Crystal record: Sr2K2NiO2Se2 (I4/mmm)

This crystal was built from Sr2Ag2NiO2Se2 (I4/mmm) by replacing Ag by K.

Method
The DFT code relaxed the cell in PBEsol, with the DFT code's soft PAW datasets, plane waves to 420 eV, Gaussian smearing of 0.1 eV. A copy was also relaxed with the machine-learned potential PET-OMat-S and r2SCAN.

Computing times, on virtual CPUs of a shared AMD EPYC server
Method | k-points | One run
PBEsol | 8×8×8 | 1.7 min on 1 CPU
r2SCAN | 8×8×8 | 95 s on 1 CPU
PET-OMat-S | n/a | under 1 s on 1 CPU
PBEsol+DMFT (w2dynamics) | 8×8×8 | not given
One run is the wall time to compute the 9-atom cell from scratch, at fixed geometry with those k-points, plus any analysis of its bands, orbitals and charges, which differs between methods. DMFT's k-points and times are for primitive cells, which can have fewer atoms, and one run covers its bands and all the iterations of its loop.

Bulk Sr2K2NiO2Se2 was computed with parallel spins. At its relaxed geometry under PBEsol, the lower of two antiparallel starts ends within 15 meV per magnetic atom, so the true order is left open.

Structure
The crystal is tetragonal (I4/mmm). Its primitive cell in POSCAR format:
Sr2K2NiO2Se2
1.0
0 -4.0804 0
-4.0804 0 0
2.0402 -2.0402 -10.9387
O Ni Se Sr K
2 1 2 2 2
Direct
0.5 0 0
0 0.5 0
0 0 0
0.1447 0.8553 0.7106
0.8553 0.1447 0.2894
0.426 0.574 0.1479
0.574 0.426 0.8521
0.75 0.75 0.5
0.25 0.25 0.5

Stability
At 0 K, PBEsol finds no imaginary vibration at the zone centre, though r2SCAN finds it unstable, with imaginary vibration at the zone centre (down to 40i cm⁻¹).

Properties
Property | Method and value
Formation energy (eV/atom) | PBEsol gives −1.389
Spin moment per atom (μB) | PBEsol gives 0.13, r2SCAN gives 0.22
Volume per atom (Å³) | PBEsol gives 20.24, PET-OMat-S gives 21.78
Bulk modulus (GPa) | PBEsol gives 55, PET-OMat-S gives 48

It has no band gap in PBEsol, and the states at the Fermi level are mainly Ni d. The hybrid HSE06 in a DFT program has no result, as its electronic state failed the program's own checks. The hybrid HSEsol in a DFT program has no result, as its electronic state failed the program's own checks. Dynamical mean-field theory (PBEsol+DMFT in w2dynamics; U = 8.9 eV and J = 0.93 eV on Ni d; a static U of 8 eV on O p and 3 eV on Se p) describes the paramagnet at 600 K. Such results depend on U and J, and a gap is typically 0.6 eV off. The paramagnet is an insulator, whose states are 38% Ni d just below the gap and 0% just above. It has a gap of about 1.4 eV and unscreened d moments of up to 1.9 μB.